LiPZr2O6 (P4/mmm)

This crystal was derived from LiSbZr2O6 (Pmmm; itself made from PbTiO3 by substitution) by replacing Sb by P.

How was it computed?
We optimised the atoms and lattice with plane-wave PBE in ABINIT, keeping the symmetry. We then ran mBJ (VASP) on the result. For comparison we relaxed it with the machine-learned potential MACE-MPA-0 and AM05 (VASP).

Computing times, on virtual CPUs of a shared server
Method | k-points | One run
PBE (ABINIT) | 6×6×3 | 2.3 min on 8 CPUs
AM05 (VASP) | 6×6×3 | not given
mBJ (VASP) | 6×6×3 | not given
MACE-MPA-0 | n/a | under 1 s on 1 CPU
One run is the wall time to compute the 10-atom cell from scratch, at fixed geometry with those k-points, plus any analysis of its bands, orbitals and charges, which differs between methods.

A machine-learned potential finds that this structure, once disturbed, distorts and gains at least 738 meV per atom. The formation energy's elemental references include orthorhombic P.

Where are the atoms?
Tetragonal, P4/mmm (No. 123), with a = 4.090 Å, c = 8.233 Å
Li 1a (0, 0, 0)
O 1c (1/2, 1/2, 0), 4i (0, 1/2, 0.289), 1d (1/2, 1/2, 1/2)
Zr 2h (1/2, 1/2, 0.253)
P 1b (0, 0, 1/2)

What does the calculation predict?
Band gap (eV): mBJ gives 0.58, AM05 gives 0.08
Formation energy (eV/atom): PBE gives −1.861, MACE-MPA-0 gives −2.003
Volume per atom (Å³): PBE gives 13.77, MACE-MPA-0 gives 13.99, AM05 gives 13.34
Harmonic-mean electron mass (m_e): mBJ gives 0.643
Highest TO phonon at Γ (cm⁻¹): MACE-MPA-0 gives 763

The hybrid PBE0@PBE in the program GPAW has no result, as it needs a gap in the underlying bands, and they have none.

What is known of its stability?
At 0 K, PBE in the program VASP finds it unstable, with imaginary vibration at the zone centre (down to 397i cm⁻¹).